Relaxed structures: Y2Ru3Co

The amount of Hf in Y2Ru3Co was varied, by putting it in place of one Y atom in cells of 24 and 12 atoms. In each cell the atoms and the lattice relaxed.

Y2Ru3Co (R-3m), spin-polarized, relaxed in r2SCAN (VASP):
{"group": "R-3m", "cell": {"a": 5.273, "c": 12.83}, "sites": [["Co", "3b", 0, 0, 0.5], ["Ru", "9e", 0, 0.5, 0], ["Y", "6c", 0, 0, 0.1244]]}

Hf substituting for Y in Y2Ru3Co (R-3m), 12.5% Hf, spin-polarized, relaxed in r2SCAN (VASP):
{"group": "R3m", "cell": {"a": 10.527, "c": 12.706}, "sites": [["Co", "3a", 0, 0, 0.4977], ["Co", "9b", 0.1683, 0.3366, 0.8339], ["Hf", "3a", 0, 0, 0.1237], ["Ru", "9b", 0.0836, 0.1672, 0.6662], ["Ru", "9b", 0.1652, 0.0826, 0.3285], ["Ru", "18c", 0.0006, 0.2455, 0.003], ["Y", "3a", 0, 0, 0.8741], ["Y", "9b", 0.0006, 0.5003, 0.1247], ["Y", "9b", 0.0011, 0.5005, 0.8756]]}

Hf substituting for Y in Y2Ru3Co (R-3m), 12.5% Hf, spin-polarized, relaxed in PBEsol (VASP):
{"group": "R3m", "cell": {"a": 10.365, "c": 12.653}, "sites": [["Co", "3a", 0, 0, 0.4989], ["Co", "9b", 0.1708, 0.3417, 0.833], ["Hf", "3a", 0, 0, 0.1236], ["Ru", "9b", 0.0838, 0.1675, 0.666], ["Ru", "9b", 0.1657, 0.0829, 0.3282], ["Ru", "18c", 0.0009, 0.2467, 0.0033], ["Y", "3a", 0, 0, 0.8745], ["Y", "9b", 0.0001, 0.5, 0.125], ["Y", "9b", 0.1668, 0.3336, 0.2089]]}

Hf substituting for Y in Y2Ru3Co (R-3m), 25% Hf, spin-polarized, relaxed in r2SCAN (VASP):
12
Lattice="-2.6258 -4.548 0 2.6258 -4.548 0 -2.6258 -1.516 8.4021" pbc="T T T"
Ru -1.319 -6.825 0.057
Ru 0 -4.541 0.057
Ru -1.307 -2.277 0.057
Hf -2.626 -4.548 1.563
Co 0 -6.064 2.093
Y 0 -3.032 2.626
Ru 0 -7.592 4.147
Ru -1.323 -5.3 4.147
Ru 1.323 -5.3 4.147
Y -2.626 -7.58 5.785
Co -2.626 -4.548 6.303
Y 0 -6.064 6.827

Hf substituting for Y in Y2Ru3Co (R-3m), 25% Hf, spin-polarized, relaxed in PBEsol (VASP):
12
Lattice="-2.5842 -4.476 0 2.5842 -4.476 0 -2.5842 -1.492 8.3773" pbc="T T T"
Ru -1.297 -6.717 0.051
Ru 0 -4.471 0.051
Ru -1.287 -2.241 0.051
Hf -2.584 -4.476 1.558
Co 0 -5.968 2.086
Y 0 -2.984 2.622
Ru 0 -7.47 4.143
Ru -1.3 -5.217 4.143
Ru 1.3 -5.217 4.143
Y -2.584 -7.46 5.763
Co -2.584 -4.476 6.285
Y 0 -5.968 6.804
